Relaxed structures: Pd2Si

In Pd2Si, every Pd atom was replaced by Ge or Ir. Each began in the structure of Pd2Si, and the atoms and the lattice relaxed within its symmetry.

Pd2Si (P-62m), relaxed in r2SCAN (VASP):
{"group": "P-62m", "cell": {"a": 6.477, "c": 3.506}, "sites": [["Pd", "3f", 0, 0.6064, 0], ["Pd", "3g", 0, 0.2647, 0.5], ["Si", "1a", 0, 0, 0], ["Si", "2d", "1/3", "2/3", 0.5]]}

Pd2Si (P-62m), relaxed in MS-B86bl (VASP):
{"group": "P-62m", "cell": {"a": 6.478, "c": 3.463}, "sites": [["Pd", "3f", 0, 0.6063, 0], ["Pd", "3g", 0, 0.2649, 0.5], ["Si", "1a", 0, 0, 0], ["Si", "2d", "1/3", "2/3", 0.5]]}

Ge2Si (P-62m), unstable to distortion according to a learned potential, relaxed in r2SCAN (VASP):
{"group": "P-62m", "cell": {"a": 7.091, "c": 3.693}, "sites": [["Ge", "3f", 0, 0.5767, 0], ["Ge", "3g", 0, 0.2716, 0.5], ["Si", "1a", 0, 0, 0], ["Si", "2d", "1/3", "2/3", 0.5]]}

Ge2Si (P-62m), unstable to distortion according to a learned potential, relaxed in PBEsol (GPAW):
{"group": "P-62m", "cell": {"a": 7.067, "c": 3.645}, "sites": [["Ge", "3f", 0, 0.5885, 0], ["Ge", "3g", 0, 0.2703, 0.5], ["Si", "1a", 0, 0, 0], ["Si", "2d", "1/3", "2/3", 0.5]]}

Ge2Si (P-62m), unstable to distortion according to a learned potential, relaxed in MS-B86bl (VASP):
{"group": "P-62m", "cell": {"a": 7.222, "c": 3.523}, "sites": [["Ge", "3f", 0, 0.5989, 0], ["Ge", "3g", 0, 0.2742, 0.5], ["Si", "1a", 0, 0, 0], ["Si", "2d", "1/3", "2/3", 0.5]]}

Ir2Si (P-62m), unstable to distortion according to a learned potential, relaxed in MS-B86bl (VASP):
{"group": "P-62m", "cell": {"a": 6.173, "c": 3.754}, "sites": [["Ir", "3f", 0, 0.6052, 0], ["Ir", "3g", 0, 0.2624, 0.5], ["Si", "1a", 0, 0, 0], ["Si", "2d", "1/3", "2/3", 0.5]]}
